ZnAu5P (P4/mmm)

This crystal was derived from MgPt5P (P4/mmm) by replacing Pt by Au, then replacing Mg by Zn.

PBEsol: plane-wave DFT (VASP), gave the structure
PET-OMat-S: machine-learned potential, relaxed for itself
r2SCAN: meta-GGA DFT (VASP), relaxed for itself

Computing times, on virtual CPUs of a shared AMD EPYC server
Method | k-points | One run
PBEsol (VASP) | 8×8×5 | 69 s on 1 CPU
r2SCAN (VASP) | 8×8×5 | 4.3 min on 1 CPU
OFR2 (VASP) | 8×8×5 | 1.9 min on 1 CPU
PET-OMat-S | n/a | under 1 s on 1 CPU
One run is the wall time to compute the 7-atom cell from scratch, at fixed geometry with those k-points, plus any analysis of its bands, orbitals and charges, which differs between methods.

A machine-learned potential finds that this structure, once disturbed, distorts and gains at least 27 meV per atom. PBEsol: This metal's shear constants change too much with the k-mesh or smearing to give. The formation energy's elemental references include orthorhombic P. The density of states is a broadened average over interpolated bands, and can be 20% or more from the value at the Fermi level itself.

Property | Method and value
Formation energy (eV/atom) | PBEsol gives 0.020, PET-OMat-S gives 0.013, r2SCAN gives 0.052
Volume per atom (Å³) | PBEsol gives 16.96, PET-OMat-S gives 17.89, r2SCAN gives 17.47
Bulk modulus (GPa) | PBEsol gives 142, PET-OMat-S gives 110
Density of states at E_F (states/eV per atom) | PBEsol gives 0.37, r2SCAN gives 0.36

It has no band gap in PBEsol. With 11×11×7 k-points in place of 8×8×5, PBEsol gives a density of states at E_F of 0.33 states/eV per atom.

At 0 K, PBEsol finds no imaginary vibration at the zone centre, though PET-OMat-S finds it unstable, with imaginary vibration in a supercell of 28 atoms (down to 27i cm⁻¹).

The crystal is tetragonal (P4/mmm). Its primitive cell in JSON:
{"lattice_angstrom": [[4.1184, 0.0, 0.0], [0.0, 4.1184, 0.0], [0.0, 0.0, 6.9995]], "species": ["Zn", "P", "Au", "Au", "Au", "Au", "Au"], "fractional": [[0.0, 0.0, 0.0], [0.5, 0.5, 0.5], [0.5, 0.5, 0.0], [0.0, 0.5, 0.2778], [0.0, 0.5, 0.7222], [0.5, 0.0, 0.2778], [0.5, 0.0, 0.7222]]}